Relaxed structures: HfTiN2

In HfTiN2, every Hf atom was replaced by Zr, Nb or Mo. Each began in the structure of HfTiN2, and the atoms and the lattice relaxed within its symmetry.

ZrTiN2 (C2), relaxed in PBEsol:
{"group": "C2", "cell": {"a": 5.388, "b": 9.326, "c": 5.384, "beta": 109.58}, "sites": [["N", "4c", 0.2429, 0.1629, 0.243], ["N", "4c", 0.2434, 0.3413, 0.755], ["N", "4c", 0.2441, 0.4958, 0.244], ["Ti", "2a", 0, 0.3384, 0], ["Ti", "2a", 0, 0.9995, 0], ["Ti", "2b", 0, 0.4963, 0.5], ["Zr", "2a", 0, 0.6661, 0], ["Zr", "2b", 0, 0.166, 0.5], ["Zr", "2b", 0, 0.8339, 0.5]]}

NbTiN2 (C2), held on the lattice of HfTiN2, relaxed in PBEsol:
{"group": "C2", "cell": {"a": 5.356, "b": 9.278, "c": 5.351, "beta": 109.45}, "sites": [["N", "4c", 0.2424, 0.162, 0.2428], ["N", "4c", 0.2442, 0.3419, 0.753], ["N", "4c", 0.2471, 0.4964, 0.2472], ["Nb", "2a", 0, 0.6689, 0], ["Nb", "2b", 0, 0.17, 0.5], ["Nb", "2b", 0, 0.8286, 0.5], ["Ti", "2a", 0, 0.33, 0], ["Ti", "2a", 0, 0.9987, 0], ["Ti", "2b", 0, 0.5035, 0.5]]}
